Relaxed structures: Ti2NbCo8Al

One point defect at a time was put into Ti2NbCo8Al: Ti vacancy (next to 12 Co, 2 Nb and 2 Ti); Nb-on-Ti antisite (next to 12 Co, 2 Nb and 2 Ti). The perfect cell has 24 atoms. Its lattice was held, and the atoms relaxed.

Ti2NbCo8Al (Pmm2), spin-polarized, relaxed in PBEsol:
{"group": "Pmm2", "cell": {"a": 4.636, "b": 4.639, "c": 6.568}, "sites": [["Al", "1a", 0, 0, 0.0051], ["Co", "2e", 0.2499, 0, 0.3751], ["Co", "2f", 0.2467, 0.5, 0.8737], ["Co", "2g", 0, 0.2515, 0.6244], ["Co", "2h", 0.5, 0.248, 0.1272], ["Nb", "1c", 0.5, 0, 0.7546], ["Ti", "1b", 0, 0.5, 0.2449], ["Ti", "1d", 0.5, 0.5, 0.4945]]}

A neutral Nb-on-Ti antisite (next to 12 Co, 2 Nb and 2 Ti) in Ti2NbCo8Al (Pmm2), 24-atom cell, spin-polarized, relaxed in PBEsol:
{"group": "Fmm2", "cell": {"a": 9.272, "b": 9.277, "c": 13.136}, "sites": [["Al", "8b", 0.25, 0.25, 0.4975], ["Co", "8c", 0, 0.126, 0.4366], ["Co", "8c", 0, 0.1261, 0.9366], ["Co", "8d", 0.1267, 0, 0.0629], ["Co", "8d", 0.1268, 0, 0.5628], ["Co", "16e", 0.1253, 0.2493, 0.8125], ["Co", "16e", 0.2492, 0.1244, 0.6878], ["Nb", "4a", 0, 0, 0.2523], ["Nb", "8c", 0, 0.2484, 0.6218], ["Ti", "4a", 0, 0, 0.7527], ["Ti", "8d", 0.2482, 0, 0.8786]]}
